Relaxed structures: YNbO4

In YNbO4 at 12 GPa, every Y atom was replaced by Sc, Ti or La. Each began in the structure of YNbO4, and the atoms and the lattice relaxed at 12 GPa within its symmetry.

LaNbO4 (P-4m2), at 12 GPa, relaxed in PBEsol (Quantum ESPRESSO):
{"group": "P-4m2", "cell": {"a": 3.546, "c": 5.537}, "sites": [["La", "1c", 0.5, 0.5, 0.5], ["Nb", "1a", 0, 0, 0], ["O", "2g", 0, 0.5, 0.2452], ["O", "2g", 0, 0.5, 0.8243]]}
